Relaxed structures: BaZn2Si2O7

The amount of Hg in BaZn2Si2O7 was varied, by putting it in place of one Zn atom in cells of 72, 48 and 24 atoms. In each cell the atoms and the lattice relaxed.

BaZn2Si2O7 (Cmcm), relaxed in r2SCAN+SOC:
{"group": "Cmcm", "cell": {"a": 12.96, "b": 7.839, "c": 6.624}, "sites": [["Ba", "4c", 0, 0.2666, 0.25], ["O", "4c", 0, 0.381, 0.75], ["O", "8g", 0.1929, 0.4662, 0.75], ["O", "16h", 0.1317, 0.1896, 0.5445], ["Si", "8g", 0.1187, 0.2962, 0.75], ["Zn", "8e", 0.2253, 0, 0]]}

Hg substituting for Zn in BaZn2Si2O7 (Cmcm), 8.33% Hg, relaxed in HSE06:
{"group": "C2", "cell": {"a": 15.465, "b": 13.028, "c": 10.364, "beta": 99.24}, "sites": [["Ba", "4c", 0.006, 0.079, 0.7681], ["Ba", "4c", 0.1597, 0.58, 0.5677], ["Ba", "4c", 0.1696, 0.587, 0.0906], ["Hg", "2b", 0, 0.3084, 0.5], ["O", "4c", 0.0423, 0.5876, 0.3353], ["O", "4c", 0.0455, 0.459, 0.1359], ["O", "4c", 0.0458, 0.7179, 0.141], ["O", "4c", 0.068, 0.7812, 0.3897], ["O", "4c", 0.0797, 0.9562, 0.6115], ["O", "4c", 0.0833, 0.4011, 0.3858], ["O", "4c", 0.0837, 0.2022, 0.6274], ["O", "4c", 0.0837, 0.4472, 0.716], ["O", "4c", 0.0906, 0.714, 0.7223], ["O", "4c", 0.0956, 0.2778, 0.9435], ["O", "4c", 0.0975, 0.8916, 0.9426], ["O", "4c", 0.1188, 0.2139, 0.1924], ["O", "4c", 0.1202, 0.9524, 0.1917], ["O", "4c", 0.1246, 0.0838, 0.9979], ["O", "4c", 0.2141, 0.2121, 0.4777], ["O", "4c", 0.2149, 0.9506, 0.4744], ["O", "4c", 0.2195, 0.0797, 0.6714], ["O", "4c", 0.2358, 0.8862, 0.724], ["O", "4c", 0.2399, 0.2755, 0.7277], ["O", "4c", 0.2423, 0.4537, 0.9414], ["O", "4c", 0.2451, 0.7157, 0.9453], ["Si", "4c", 0.0131, 0.7051, 0.2796], ["Si", "4c", 0.0182, 0.4691, 0.2779], ["Si", "4c", 0.1516, 0.2026, 0.0537], ["Si", "4c", 0.1539, 0.9658, 0.0541], ["Si", "4c", 0.1837, 0.9639, 0.6139], ["Si", "4c", 0.1863, 0.197, 0.6192], ["Zn", "2a", 0, 0.3606, 0], ["Zn", "2a", 0, 0.8114, 0], ["Zn", "2b", 0, 0.8645, 0.5], ["Zn", "4c", 0.1649, 0.358, 0.8313], ["Zn", "4c", 0.1662, 0.8591, 0.3329], ["Zn", "4c", 0.1666, 0.8077, 0.834], ["Zn", "4c", 0.17, 0.3043, 0.334]]}

Hg substituting for Zn in BaZn2Si2O7 (Cmcm), 8.33% Hg, relaxed in PBEsol:
{"group": "C2", "cell": {"a": 15.368, "b": 13.004, "c": 10.307, "beta": 99.07}, "sites": [["Ba", "4c", 0.0067, 0.0787, 0.7702], ["Ba", "4c", 0.1586, 0.5795, 0.5657], ["Ba", "4c", 0.1707, 0.5873, 0.0927], ["Hg", "2b", 0, 0.3086, 0.5], ["O", "4c", 0.0427, 0.5877, 0.3368], ["O", "4c", 0.0467, 0.4589, 0.1349], ["O", "4c", 0.0469, 0.718, 0.1401], ["O", "4c", 0.0689, 0.7814, 0.392], ["O", "4c", 0.0789, 0.9564, 0.613], ["O", "4c", 0.0828, 0.2012, 0.628], ["O", "4c", 0.0842, 0.4461, 0.7139], ["O", "4c", 0.086, 0.4025, 0.3887], ["O", "4c", 0.0919, 0.7137, 0.7211], ["O", "4c", 0.0942, 0.2776, 0.9409], ["O", "4c", 0.0964, 0.8918, 0.9402], ["O", "4c", 0.1175, 0.214, 0.1933], ["O", "4c", 0.1192, 0.9522, 0.1926], ["O", "4c", 0.1242, 0.0838, 0.9966], ["O", "4c", 0.216, 0.2123, 0.4765], ["O", "4c", 0.216, 0.9504, 0.4732], ["O", "4c", 0.221, 0.0797, 0.6722], ["O", "4c", 0.2372, 0.8865, 0.7269], ["O", "4c", 0.2409, 0.4537, 0.9424], ["O", "4c", 0.2409, 0.2755, 0.7301], ["O", "4c", 0.2441, 0.7161, 0.9468], ["Si", "4c", 0.013, 0.7058, 0.2799], ["Si", "4c", 0.0187, 0.4685, 0.2785], ["Si", "4c", 0.1515, 0.2032, 0.0534], ["Si", "4c", 0.1541, 0.9652, 0.0539], ["Si", "4c", 0.184, 0.9634, 0.6142], ["Si", "4c", 0.1867, 0.1975, 0.619], ["Zn", "2a", 0, 0.3607, 0], ["Zn", "2a", 0, 0.8114, 0], ["Zn", "2b", 0, 0.8654, 0.5], ["Zn", "4c", 0.1648, 0.3581, 0.8311], ["Zn", "4c", 0.1662, 0.8589, 0.333], ["Zn", "4c", 0.1665, 0.8075, 0.834], ["Zn", "4c", 0.17, 0.3038, 0.334]]}

Hg substituting for Zn in BaZn2Si2O7 (Cmcm), 8.33% Hg, relaxed in r2SCAN:
{"group": "C2", "cell": {"a": 15.432, "b": 13.034, "c": 10.31, "beta": 99.82}, "sites": [["Ba", "4c", 0.0049, 0.079, 0.7665], ["Ba", "4c", 0.1604, 0.5796, 0.5692], ["Ba", "4c", 0.1685, 0.5872, 0.0886], ["Hg", "2b", 0, 0.3106, 0.5], ["O", "4c", 0.0417, 0.5878, 0.3352], ["O", "4c", 0.045, 0.4584, 0.1354], ["O", "4c", 0.0455, 0.7189, 0.141], ["O", "4c", 0.0688, 0.7806, 0.3921], ["O", "4c", 0.0798, 0.9556, 0.6118], ["O", "4c", 0.0829, 0.4449, 0.7142], ["O", "4c", 0.0839, 0.2016, 0.6269], ["O", "4c", 0.0863, 0.4033, 0.3883], ["O", "4c", 0.0912, 0.7148, 0.7225], ["O", "4c", 0.094, 0.2768, 0.9405], ["O", "4c", 0.0967, 0.8924, 0.9406], ["O", "4c", 0.1187, 0.215, 0.1922], ["O", "4c", 0.1204, 0.9515, 0.1919], ["O", "4c", 0.125, 0.0838, 0.9981], ["O", "4c", 0.2146, 0.2129, 0.4774], ["O", "4c", 0.2148, 0.9493, 0.4743], ["O", "4c", 0.2205, 0.0796, 0.671], ["O", "4c", 0.2373, 0.8872, 0.7271], ["O", "4c", 0.2411, 0.2747, 0.73], ["O", "4c", 0.2416, 0.453, 0.9405], ["O", "4c", 0.2452, 0.7171, 0.946], ["Si", "4c", 0.0129, 0.7055, 0.2799], ["Si", "4c", 0.0188, 0.4689, 0.2786], ["Si", "4c", 0.1514, 0.2029, 0.053], ["Si", "4c", 0.1542, 0.9656, 0.0541], ["Si", "4c", 0.1841, 0.9636, 0.6145], ["Si", "4c", 0.1869, 0.197, 0.6193], ["Zn", "2a", 0, 0.3591, 0], ["Zn", "2a", 0, 0.8132, 0], ["Zn", "2b", 0, 0.8638, 0.5], ["Zn", "4c", 0.1646, 0.3563, 0.8307], ["Zn", "4c", 0.1661, 0.8573, 0.333], ["Zn", "4c", 0.1667, 0.8093, 0.8343], ["Zn", "4c", 0.1702, 0.3054, 0.334]]}

Hg substituting for Zn in BaZn2Si2O7 (Cmcm), 8.33% Hg, relaxed in r2SCAN+SOC:
{"group": "C2", "cell": {"a": 15.433, "b": 13.034, "c": 10.308, "beta": 99.93}, "sites": [["Ba", "4c", 0.0045, 0.079, 0.7658], ["Ba", "4c", 0.1607, 0.5796, 0.5698], ["Ba", "4c", 0.168, 0.5872, 0.0879], ["Hg", "2b", 0, 0.3103, 0.5], ["O", "4c", 0.0418, 0.5878, 0.3357], ["O", "4c", 0.0449, 0.4585, 0.1357], ["O", "4c", 0.0453, 0.7187, 0.141], ["O", "4c", 0.0689, 0.7808, 0.3921], ["O", "4c", 0.0799, 0.9557, 0.6119], ["O", "4c", 0.0832, 0.4453, 0.7145], ["O", "4c", 0.0839, 0.2016, 0.6267], ["O", "4c", 0.086, 0.4029, 0.3886], ["O", "4c", 0.0912, 0.7147, 0.7224], ["O", "4c", 0.0939, 0.2769, 0.9404], ["O", "4c", 0.0965, 0.8922, 0.9404], ["O", "4c", 0.1188, 0.2149, 0.1921], ["O", "4c", 0.1205, 0.9516, 0.1918], ["O", "4c", 0.1247, 0.0838, 0.9977], ["O", "4c", 0.2146, 0.2128, 0.4774], ["O", "4c", 0.2147, 0.9495, 0.4744], ["O", "4c", 0.2206, 0.0796, 0.6715], ["O", "4c", 0.2374, 0.8871, 0.7272], ["O", "4c", 0.2412, 0.2749, 0.7301], ["O", "4c", 0.2417, 0.4531, 0.9407], ["O", "4c", 0.2452, 0.717, 0.9462], ["Si", "4c", 0.0129, 0.7054, 0.2801], ["Si", "4c", 0.0187, 0.4689, 0.2788], ["Si", "4c", 0.1513, 0.2029, 0.0528], ["Si", "4c", 0.1541, 0.9656, 0.0539], ["Si", "4c", 0.1842, 0.9637, 0.6147], ["Si", "4c", 0.1869, 0.197, 0.6194], ["Zn", "2a", 0, 0.3592, 0], ["Zn", "2a", 0, 0.8131, 0], ["Zn", "2b", 0, 0.8637, 0.5], ["Zn", "4c", 0.1647, 0.3563, 0.8308], ["Zn", "4c", 0.1661, 0.8573, 0.333], ["Zn", "4c", 0.1668, 0.8093, 0.8343], ["Zn", "4c", 0.1701, 0.3054, 0.3341]]}

Hg substituting for Zn in BaZn2Si2O7 (Cmcm), 12.5% Hg, relaxed in HSE06:
{"group": "C2", "cell": {"a": 15.485, "b": 13.068, "c": 7.931, "beta": 120.53}, "sites": [["Ba", "4c", 0.1266, 0.3779, 0.3994], ["Ba", "4c", 0.1282, 0.8763, 0.8926], ["Hg", "2b", 0, 0.647, 0.5], ["O", "4c", 0.0194, 0.2436, 0.8292], ["O", "4c", 0.0211, 0.7555, 0.3134], ["O", "4c", 0.0226, 0.5102, 0.827], ["O", "4c", 0.0246, 0.0018, 0.3349], ["O", "4c", 0.1227, 0.0698, 0.1595], ["O", "4c", 0.1238, 0.1775, 0.6655], ["O", "4c", 0.124, 0.3714, 0.7483], ["O", "4c", 0.1266, 0.6818, 0.1612], ["O", "4c", 0.1338, 0.8775, 0.2447], ["O", "4c", 0.1405, 0.5575, 0.6776], ["O", "4c", 0.2246, 0.2415, 0.0376], ["O", "4c", 0.2247, 0.4983, 0.0512], ["O", "4c", 0.2256, 0.7455, 0.535], ["O", "4c", 0.228, 0.0091, 0.5333], ["Si", "4c", 0.123, 0.2535, 0.83], ["Si", "4c", 0.1261, 0.9938, 0.3274], ["Si", "4c", 0.127, 0.7604, 0.3232], ["Si", "4c", 0.1277, 0.4889, 0.8369], ["Zn", "2a", 0, 0.1518, 0], ["Zn", "2a", 0, 0.601, 0], ["Zn", "2b", 0, 0.0948, 0.5], ["Zn", "4c", 0.2463, 0.1519, 0.2515], ["Zn", "4c", 0.2493, 0.0989, 0.7469]]}

Hg substituting for Zn in BaZn2Si2O7 (Cmcm), 12.5% Hg, relaxed in PBEsol:
{"group": "C2", "cell": {"a": 15.384, "b": 13.05, "c": 7.889, "beta": 120.55}, "sites": [["Ba", "4c", 0.1266, 0.3784, 0.4023], ["Ba", "4c", 0.1286, 0.8764, 0.8946], ["Hg", "2b", 0, 0.6463, 0.5], ["O", "4c", 0.0172, 0.2437, 0.8269], ["O", "4c", 0.0201, 0.7565, 0.3129], ["O", "4c", 0.0207, 0.5113, 0.8239], ["O", "4c", 0.023, 0.0015, 0.3327], ["O", "4c", 0.1226, 0.0693, 0.1548], ["O", "4c", 0.1232, 0.3712, 0.7456], ["O", "4c", 0.1235, 0.1772, 0.6619], ["O", "4c", 0.1265, 0.6817, 0.1576], ["O", "4c", 0.1349, 0.8774, 0.2434], ["O", "4c", 0.1418, 0.5562, 0.6737], ["O", "4c", 0.2257, 0.4981, 0.0529], ["O", "4c", 0.226, 0.2415, 0.0387], ["O", "4c", 0.228, 0.7454, 0.5368], ["O", "4c", 0.2296, 0.0095, 0.5346], ["Si", "4c", 0.1225, 0.2528, 0.8293], ["Si", "4c", 0.1262, 0.9942, 0.3266], ["Si", "4c", 0.1276, 0.4894, 0.836], ["Si", "4c", 0.1276, 0.7599, 0.3234], ["Zn", "2a", 0, 0.1518, 0], ["Zn", "2a", 0, 0.6012, 0], ["Zn", "2b", 0, 0.0941, 0.5], ["Zn", "4c", 0.2461, 0.1523, 0.2514], ["Zn", "4c", 0.2492, 0.0991, 0.7468]]}

Hg substituting for Zn in BaZn2Si2O7 (Cmcm), 12.5% Hg, relaxed in r2SCAN:
{"group": "C2", "cell": {"a": 15.446, "b": 13.083, "c": 7.829, "beta": 120.05}, "sites": [["Ba", "4c", 0.1269, 0.3782, 0.3965], ["Ba", "4c", 0.1286, 0.8764, 0.8867], ["Hg", "2b", 0, 0.6441, 0.5], ["O", "4c", 0.0185, 0.2425, 0.828], ["O", "4c", 0.0216, 0.7564, 0.3147], ["O", "4c", 0.0218, 0.5121, 0.8244], ["O", "4c", 0.0248, 0.0021, 0.3348], ["O", "4c", 0.1225, 0.0686, 0.1536], ["O", "4c", 0.123, 0.3712, 0.7475], ["O", "4c", 0.1237, 0.178, 0.6614], ["O", "4c", 0.1265, 0.6825, 0.1574], ["O", "4c", 0.1348, 0.8775, 0.2442], ["O", "4c", 0.1423, 0.5558, 0.6755], ["O", "4c", 0.2231, 0.4979, 0.0533], ["O", "4c", 0.2239, 0.2407, 0.037], ["O", "4c", 0.2257, 0.745, 0.5352], ["O", "4c", 0.2278, 0.0107, 0.5318], ["Si", "4c", 0.1223, 0.2531, 0.8287], ["Si", "4c", 0.1262, 0.9939, 0.3255], ["Si", "4c", 0.1273, 0.7606, 0.3226], ["Si", "4c", 0.1275, 0.4888, 0.8364], ["Zn", "2a", 0, 0.1499, 0], ["Zn", "2a", 0, 0.603, 0], ["Zn", "2b", 0, 0.096, 0.5], ["Zn", "4c", 0.2459, 0.1507, 0.2517], ["Zn", "4c", 0.2493, 0.1007, 0.7463]]}

Hg substituting for Zn in BaZn2Si2O7 (Cmcm), 12.5% Hg, relaxed in r2SCAN+SOC:
{"group": "C2", "cell": {"a": 15.446, "b": 13.079, "c": 7.831, "beta": 120.07}, "sites": [["Ba", "4c", 0.1268, 0.3781, 0.3962], ["Ba", "4c", 0.1286, 0.8764, 0.8869], ["Hg", "2b", 0, 0.6446, 0.5], ["O", "4c", 0.0186, 0.2425, 0.828], ["O", "4c", 0.0215, 0.7562, 0.3145], ["O", "4c", 0.0218, 0.5118, 0.825], ["O", "4c", 0.0247, 0.0021, 0.3348], ["O", "4c", 0.1226, 0.0687, 0.1538], ["O", "4c", 0.1231, 0.3713, 0.7474], ["O", "4c", 0.1237, 0.178, 0.6614], ["O", "4c", 0.1265, 0.6824, 0.1574], ["O", "4c", 0.1347, 0.8775, 0.2442], ["O", "4c", 0.1419, 0.556, 0.6751], ["O", "4c", 0.2233, 0.4981, 0.0529], ["O", "4c", 0.2239, 0.2407, 0.037], ["O", "4c", 0.2257, 0.745, 0.5352], ["O", "4c", 0.2278, 0.0106, 0.532], ["Si", "4c", 0.1223, 0.2531, 0.8287], ["Si", "4c", 0.1262, 0.9939, 0.3256], ["Si", "4c", 0.1273, 0.7605, 0.3226], ["Si", "4c", 0.1274, 0.4889, 0.8362], ["Zn", "2a", 0, 0.15, 0], ["Zn", "2a", 0, 0.6029, 0], ["Zn", "2b", 0, 0.096, 0.5], ["Zn", "4c", 0.2461, 0.1507, 0.2517], ["Zn", "4c", 0.2493, 0.1006, 0.7464]]}

Hg substituting for Zn in BaZn2Si2O7 (Cmcm), 25% Hg, relaxed in HSE06:
24
Lattice="0 -0.0419 6.7117 6.5886 -3.9835 0.0252 6.5886 3.9835 -0.0252" pbc="T T T"
O 9.172 0.314 0
Si 8.131 1.586 0.002
O 4.854 2.421 1.342
O 8.157 2.302 1.44
Hg 2.964 -0.011 1.684
Zn 10.245 -0.011 1.684
O 8.157 -2.323 1.928
O 4.854 -2.442 2.025
Si 5.071 -1.663 3.421
Si 8.131 -1.607 3.365
O 9.172 -0.335 3.368
Ba 6.525 1.809 3.417
O 6.596 -0.955 3.483
O 4.153 -0.31 3.528
O 4.902 -2.579 4.726
O 8.326 -2.525 4.671
Zn 2.921 -0.031 5.04
Zn 10.22 -0.031 5.04
O 4.902 2.516 5.353
O 8.326 2.462 5.408
O 4.153 0.247 6.551
O 6.596 0.892 6.596
Ba 6.525 -1.872 6.662
Si 5.071 1.6 6.658

Hg substituting for Zn in BaZn2Si2O7 (Cmcm), 25% Hg, relaxed in PBEsol:
24
Lattice="0 -0.0438 6.6719 6.5866 -3.9532 0.0263 6.5866 3.9532 -0.0263" pbc="T T T"
O 9.179 0.291 0.006
Si 8.135 1.574 -0.001
O 8.134 2.292 1.447
O 4.847 2.389 1.358
Hg 2.972 -0.011 1.674
Zn 10.248 -0.011 1.674
O 8.134 -2.314 1.9
O 4.847 -2.411 1.989
Si 8.135 -1.596 3.348
O 9.179 -0.313 3.342
Si 5.067 -1.639 3.401
Ba 6.512 1.784 3.402
O 6.599 -0.928 3.471
O 4.174 -0.255 3.519
O 4.896 -2.562 4.711
O 8.322 -2.503 4.675
Zn 2.917 -0.033 5.01
Zn 10.21 -0.033 5.01
O 8.322 2.437 5.344
O 4.896 2.496 5.308
O 4.174 0.189 6.5
O 6.599 0.862 6.548
Ba 6.512 -1.85 6.617
Si 5.067 1.573 6.619

Hg substituting for Zn in BaZn2Si2O7 (Cmcm), 25% Hg, relaxed in r2SCAN:
24
Lattice="0 -0.0644 6.752 6.6091 -3.9055 0.0392 6.6091 3.9055 -0.0392" pbc="T T T"
O 9.203 0.281 0.001
Si 8.152 1.548 0.004
O 4.854 2.348 1.354
O 8.167 2.261 1.444
Hg 3.026 -0.016 1.694
Zn 10.254 -0.016 1.694
O 8.167 -2.293 1.943
O 4.854 -2.381 2.034
Si 5.093 -1.622 3.442
Si 8.152 -1.58 3.384
O 9.203 -0.313 3.386
Ba 6.539 1.834 3.444
O 6.62 -0.926 3.508
O 4.19 -0.259 3.572
O 4.918 -2.562 4.729
O 8.35 -2.497 4.692
Zn 2.943 -0.048 5.07
Zn 10.225 -0.048 5.07
O 8.35 2.401 5.447
O 4.918 2.465 5.41
O 4.19 0.162 6.567
O 6.62 0.83 6.632
Ba 6.539 -1.931 6.696
Si 5.093 1.526 6.697

Hg substituting for Zn in BaZn2Si2O7 (Cmcm), 25% Hg, relaxed in r2SCAN+SOC:
24
Lattice="0 -0.0605 6.7435 6.6054 -3.9133 0.0368 6.6054 3.9133 -0.0368" pbc="T T T"
O 9.196 0.282 0.002
Si 8.149 1.552 0.003
O 8.166 2.267 1.442
O 4.854 2.359 1.352
Hg 3.017 -0.015 1.692
Zn 10.25 -0.015 1.692
O 8.166 -2.297 1.941
O 4.854 -2.389 2.031
Si 5.088 -1.626 3.437
Si 8.149 -1.582 3.381
O 9.196 -0.313 3.382
Ba 6.537 1.83 3.438
O 6.616 -0.93 3.503
O 4.185 -0.262 3.562
O 4.911 -2.56 4.729
O 8.347 -2.498 4.69
Zn 2.942 -0.045 5.063
Zn 10.221 -0.045 5.063
O 8.347 2.407 5.437
O 4.911 2.469 5.398
O 4.185 0.171 6.564
O 6.616 0.84 6.624
Ba 6.537 -1.921 6.689
Si 5.088 1.536 6.69
